Relaxed structures: HfTe5

A uniaxial stress strained HfTe5 along [100]. Positive strain is tensile. The atoms and the rest of the lattice relaxed, so that the only stress is the imposed one.

HfTe5 (Cmcm), relaxed in SCAN+rVV10 (VASP):
{"group": "Cmcm", "cell": {"a": 3.984, "b": 14.77, "c": 13.529}, "sites": [["Hf", "4c", 0, 0.1815, 0.75], ["Te", "4c", 0, 0.1692, 0.25], ["Te", "8f", 0, 0.2889, 0.568], ["Te", "8f", 0, 0.4294, 0.1475]]}

HfTe5 (Cmcm), -1.5% uniaxial strain along [100], relaxed in r2SCAN+D3(BJ) (VASP):
{"group": "Cmcm", "cell": {"a": 3.931, "b": 14.756, "c": 13.746}, "sites": [["Hf", "4c", 0, 0.1854, 0.75], ["Te", "4c", 0, 0.1648, 0.25], ["Te", "8f", 0, 0.2903, 0.5664], ["Te", "8f", 0, 0.4283, 0.1496]]}

HfTe5 (Cmcm), -1.5% uniaxial strain along [100], relaxed in rev-vdW-DF2 (VASP):
{"group": "Cmcm", "cell": {"a": 3.929, "b": 14.629, "c": 13.783}, "sites": [["Hf", "4c", 0, 0.1872, 0.75], ["Te", "4c", 0, 0.1606, 0.25], ["Te", "8f", 0, 0.2929, 0.5663], ["Te", "8f", 0, 0.4269, 0.1483]]}

HfTe5 (Cmcm), -1.5% uniaxial strain along [100], relaxed in SCAN+rVV10 (VASP):
{"group": "Cmcm", "cell": {"a": 3.925, "b": 14.795, "c": 13.617}, "sites": [["Hf", "4c", 0, 0.1838, 0.75], ["Te", "4c", 0, 0.1667, 0.25], ["Te", "8f", 0, 0.2903, 0.568], ["Te", "8f", 0, 0.4278, 0.1481]]}

HfTe5 (Cmcm), -3% uniaxial strain along [100], relaxed in r2SCAN+D3(BJ) (VASP) (doubtful):
{"group": "Cmcm", "cell": {"a": 3.871, "b": 14.778, "c": 13.8}, "sites": [["Hf", "4c", 0, 0.1872, 0.75], ["Te", "4c", 0, 0.1627, 0.25], ["Te", "8f", 0, 0.2911, 0.5662], ["Te", "8f", 0, 0.4275, 0.1499]]}

HfTe5 (Cmcm), -3% uniaxial strain along [100], relaxed in rev-vdW-DF2 (VASP):
{"group": "Cmcm", "cell": {"a": 3.87, "b": 14.655, "c": 13.837}, "sites": [["Hf", "4c", 0, 0.1892, 0.75], ["Te", "4c", 0, 0.1582, 0.25], ["Te", "8f", 0, 0.2938, 0.5659], ["Te", "8f", 0, 0.4259, 0.1486]]}

HfTe5 (Cmcm), -3% uniaxial strain along [100], relaxed in SCAN+rVV10 (VASP):
{"group": "Cmcm", "cell": {"a": 3.865, "b": 14.806, "c": 13.672}, "sites": [["Hf", "4c", 0, 0.1865, 0.75], ["Te", "4c", 0, 0.1637, 0.25], ["Te", "8f", 0, 0.2915, 0.5674], ["Te", "8f", 0, 0.4263, 0.1485]]}

HfTe5 (Cmcm), -4.5% uniaxial strain along [100], relaxed in r2SCAN+D3(BJ) (VASP) (doubtful):
{"group": "Cmcm", "cell": {"a": 3.812, "b": 14.798, "c": 13.849}, "sites": [["Hf", "4c", 0, 0.1889, 0.75], ["Te", "4c", 0, 0.1605, 0.25], ["Te", "8f", 0, 0.2919, 0.5659], ["Te", "8f", 0, 0.4266, 0.1502]]}

HfTe5 (Cmcm), -4.5% uniaxial strain along [100], relaxed in rev-vdW-DF2 (VASP):
{"group": "Cmcm", "cell": {"a": 3.81, "b": 14.67, "c": 13.89}, "sites": [["Hf", "4c", 0, 0.1914, 0.75], ["Te", "4c", 0, 0.155, 0.25], ["Te", "8f", 0, 0.2952, 0.5661], ["Te", "8f", 0, 0.4243, 0.1487]]}

HfTe5 (Cmcm), -4.5% uniaxial strain along [100], relaxed in SCAN+rVV10 (VASP):
{"group": "Cmcm", "cell": {"a": 3.806, "b": 14.862, "c": 13.722}, "sites": [["Hf", "4c", 0, 0.1885, 0.75], ["Te", "4c", 0, 0.1607, 0.25], ["Te", "8f", 0, 0.2933, 0.5684], ["Te", "8f", 0, 0.4243, 0.1486]]}

HfTe5 (Cmcm), -4.5% uniaxial strain along [100], other dimensions held, relaxed in r2SCAN+D3(BJ) (VASP) (doubtful):
{"group": "Cmcm", "cell": {"a": 3.812, "b": 14.716, "c": 13.66}, "sites": [["Hf", "4c", 0, 0.1881, 0.75], ["Te", "4c", 0, 0.1599, 0.25], ["Te", "8f", 0, 0.2927, 0.5659], ["Te", "8f", 0, 0.4278, 0.1487]]}

HfTe5 (Cmcm), -4.5% uniaxial strain along [100], other dimensions held, relaxed in rev-vdW-DF2 (VASP):
{"group": "Cmcm", "cell": {"a": 3.81, "b": 14.593, "c": 13.705}, "sites": [["Hf", "4c", 0, 0.1905, 0.75], ["Te", "4c", 0, 0.1546, 0.25], ["Te", "8f", 0, 0.296, 0.5661], ["Te", "8f", 0, 0.4255, 0.1472]]}

HfTe5 (Cmcm), -4.5% uniaxial strain along [100], other dimensions held, relaxed in SCAN+rVV10 (VASP):
{"group": "Cmcm", "cell": {"a": 3.806, "b": 14.771, "c": 13.526}, "sites": [["Hf", "4c", 0, 0.1876, 0.75], ["Te", "4c", 0, 0.1603, 0.25], ["Te", "8f", 0, 0.2938, 0.5678], ["Te", "8f", 0, 0.4257, 0.147]]}
